Computed properties of FePd8Ni2 (C2/m)

This crystal was built from FePd8Cu2 (C2/m) by replacing Cu by Ni.

We optimised the atoms and lattice with plane-wave r2SCAN in our DFT code, keeping the symmetry. We then ran the hybrid HSE06 (our DFT code) on the result. For comparison we relaxed it with PBEsol (our DFT code).

Computing times, on virtual CPUs of a shared AMD EPYC server
Method | k-points | One run
r2SCAN (our DFT code) | 9×9×6 | 3.6 min on 6 CPUs
r2SCAN (VASP) | 9×9×6 | not given
PBEsol (our DFT code) | 9×9×6 | 2.9 min on 2 CPUs
r2SCAN+rVV10 (our DFT code) | 9×9×6 | 3.2 min on 4 CPUs
HSE06 (our DFT code) | 9×9×6 | 3.1 min on 16 CPUs
HSE12s (our DFT code) | 9×9×6 | 4.9 min on 16 CPUs
PBEsol+DMFT (w2dynamics) | 10×6×10 | not given
One run is the wall time to compute the 11-atom cell from scratch, at fixed geometry with those k-points, plus any analysis of its bands, orbitals and charges, which differs between methods. DMFT's k-points and times are for primitive cells, which can have fewer atoms, and one run covers its bands and all the iterations of its loop.

HSE06 tends to make a metal's bands too wide and its moments too large, so a GGA is often nearer to measurement. The density of states is a broadened average over interpolated bands, and can be 20% or more from the value at the Fermi level itself. Bulk FePd8Ni2 was computed with parallel spins. At its relaxed geometry under PBEsol, the lower of two antiparallel starts ends about 40 meV per magnetic atom higher, and no other order was tried. A review of the runs doubts the spin moment per atom and density of states from HSE12s (our DFT code), as the run may have ended in a false, metastable or unconverged electronic or spin state.

The crystal is monoclinic, C2/m (No. 12), with a = 13.644 Å, b = 3.894 Å, c = 6.077 Å, β = 106.1°. Its sites are Fe 2a (0, 0, 0); Ni 4i (0.2756, 0, 0.362); Pd 4i (0.0981, 0, 0.455), 4i (0.8196, 0, 0.083), 4i (0.6402, 0, 0.192), 4i (0.4538, 0, 0.269).

At 0 K, the machine-learned potential PET-OMat-S finds no imaginary vibration in a supercell of 22 atoms.

Formation energy (eV/atom): r2SCAN gives −0.062, PBEsol gives −0.016
Spin moment per atom (μB): r2SCAN gives 0.72, HSE06 gives 0.76, PBEsol gives 0.68
Volume per atom (Å³): r2SCAN gives 14.10, PBEsol gives 13.69
Density of states within 0.4 eV of E_F (states/eV per atom): r2SCAN gives 0.84, HSE06 gives 0.39, PBEsol gives 1.22

It has no band gap in r2SCAN, and the states at the Fermi level are mainly Pd d and Ni d. It has none in HSE06 or HSE12s either. In VASP, r2SCAN gives a density of states within 0.4 eV of E_F of 0.93 states/eV per atom. Dynamical mean-field theory (PBEsol+DMFT in w2dynamics; U = 6.6 eV and J = 0.82 eV on Fe d; U = 8.5 eV and J = 0.93 eV on Ni d; U = 5.1 eV and J = 0.7 eV on Pd d) describes the paramagnet at 600 K. Such results depend on U and J. The paramagnet is a metal whose carriers scatter off the localised d electrons of Fe, so no mass enhancement is given. It has unscreened d moments of up to 3.1 μB.